Tetragonal Sr2MnO3F from first principles

The starting structure is a calculated one from the Open Quantum Materials Database.

Our DFT code relaxed the cell in r2SCAN, with our DFT code's soft PAW datasets, plane waves to 500 eV, Gaussian smearing of 0.1 eV. A copy was also relaxed with PBEsol (our DFT code) and the machine-learned potential MACE-MPA-0.

Computing times, on virtual CPUs of a shared AMD EPYC server
Method | k-points | One run
r2SCAN (our DFT code) | 9×9×3 | 1.6 min on 1 CPU
r2SCAN (VASP) | 9×9×3 | not given
PBEsol (our DFT code) | 9×9×3 | 58 s on 1 CPU
r2SCAN+rVV10 (our DFT code) | 9×9×3 | 68 s on 1 CPU
HSE06 (our DFT code) | 9×9×3 | 46 s on 16 CPUs
HSE12s (our DFT code) | 9×9×3 | 60 s on 16 CPUs
MACE-MPA-0 | n/a | under 1 s on 1 CPU
PBEsol+DMFT (w2dynamics) | 10×10×4 | not given
One run is the wall time to compute the 14-atom cell from scratch, at fixed geometry with those k-points, plus any analysis of its bands, orbitals and charges, which differs between methods. DMFT's k-points and times are for primitive cells, which can have fewer atoms, and one run covers its bands and all the iterations of its loop.

r2SCAN often misses the gap of magnetic compounds like this one. The formation energy's elemental references include antiferromagnetic fcc Mn. Bulk Sr2MnO3F was computed with parallel spins. At its relaxed geometry under PBEsol, the lower of two antiparallel starts ends about 45 meV per magnetic atom lower, so the moment, gap and stability given are not the ground state's.

Method | Formation energy (eV/atom) | Spin moment per atom (μB) | Volume per atom (Å³) | Bulk modulus (GPa)
r2SCAN | −3.014 | 0.57 | 13.81 | n/a
PBEsol | −2.730 | 0.57 | 13.55 | 113
MACE-MPA-0 | n/a | n/a | 14.53 | 92

It has no band gap in r2SCAN, and the states at the Fermi level are mainly Mn d and O p. Dynamical mean-field theory (PBEsol+DMFT in w2dynamics; U = 6.8 eV and J = 0.76 eV on Mn d; a static U of 12 eV on F p and 8 eV on O p) describes the paramagnet at 600 K. Such results depend on U and J, and a gap is typically 0.6 eV off. The paramagnet is an insulator, whose states are 59% Mn d just below the gap and 85% just above. It has a gap of about 1.2 eV and unscreened d moments of up to 3.8 μB.

A sample of this composition has been made, with a cell that fits I4/mmm (Su, 2017).

At 0 K, PBEsol finds no imaginary vibration at the zone centre, though MACE-MPA-0 finds it unstable, with imaginary vibration in a supercell of 56 atoms (down to 32i cm⁻¹).

The crystal is tetragonal (P4/nmm). Its primitive cell in extended XYZ format, in Å:
14
Lattice="3.7945 0 0 0 3.7945 0 0 0 13.4263" pbc="T T T"
O 1.897 0 12.314
O 0 1.897 1.113
O 0 0 3.423
O 1.897 1.897 10.003
O 1.897 1.897 3.423
O 0 0 10.003
F 1.897 0 7.571
F 0 1.897 5.856
Mn 1.897 0 10.311
Mn 0 1.897 3.116
Sr 1.897 0 1.352
Sr 0 1.897 12.074
Sr 1.897 0 5.073
Sr 0 1.897 8.353